Relaxed structures: SnAsF

Hydrostatic pressure was applied to SnAsF. The atoms and the lattice relaxed at each pressure.

SnAsF (F-43m), unstable to distortion according to a learned potential, relaxed in PBE (Quantum ESPRESSO):
{"group": "F-43m", "cell": {"a": 6.23}, "sites": [["As", "4c", 0.25, 0.25, 0.25], ["F", "4d", 0.25, 0.25, 0.75], ["Sn", "4a", 0, 0, 0]]}

SnAsF (F-43m), at 1.5 GPa, relaxed in PBE (Quantum ESPRESSO):
{"group": "F-43m", "cell": {"a": 6.187}, "sites": [["As", "4c", 0.25, 0.25, 0.25], ["F", "4d", 0.25, 0.25, 0.75], ["Sn", "4a", 0, 0, 0]]}

SnAsF (F-43m), at 3 GPa, relaxed in PBE (Quantum ESPRESSO):
{"group": "F-43m", "cell": {"a": 6.149}, "sites": [["As", "4c", 0.25, 0.25, 0.25], ["F", "4d", 0.25, 0.25, 0.75], ["Sn", "4a", 0, 0, 0]]}

SnAsF (F-43m), at 6 GPa, relaxed in PBE (Quantum ESPRESSO):
{"group": "F-43m", "cell": {"a": 6.082}, "sites": [["As", "4c", 0.25, 0.25, 0.25], ["F", "4d", 0.25, 0.25, 0.75], ["Sn", "4a", 0, 0, 0]]}
